Relaxed structures: Al2PbGeI2

Sheets with different numbers of (0001) layers were taken from layered Al2PbGeI2, stacked as in the bulk. Indices refer to the conventional cell of the ordered crystal (P3m1). Each sheet stands free in vacuum, and its atoms and in-plane lattice relaxed.

A sheet of Al2PbGeI2 (P3m1), 1 layer, relaxed in PBE+D3(BJ) (GPAW):
6
Lattice="4.0012 0 0 -2.0006 3.4651 0 0 0 21.5445" pbc="T T F"
I 2.001 1.155 6.461
Al 0 0 8.291
Ge 0 2.31 9.606
Pb 2.001 1.155 11.344
Al 0 0 13.296
I 0 2.31 15.09

A sheet of Al2PbGeI2 (P3m1), 2 layers, relaxed in PBE+D3(BJ) (GPAW):
12
Lattice="4.0041 0 0 -2.0021 3.4677 0 0 0 34.2499" pbc="T T F"
I 2.002 1.156 6.807
Al 0 0 8.64
Ge 0 2.312 9.949
Pb 2.002 1.156 11.686
Al 0 0 13.639
I 0 2.312 15.414
I 2.002 1.156 18.838
Al 0 0 20.683
Ge 0 2.312 21.967
Pb 2.002 1.156 23.696
Al 0 0 25.647
I 0 2.312 27.441
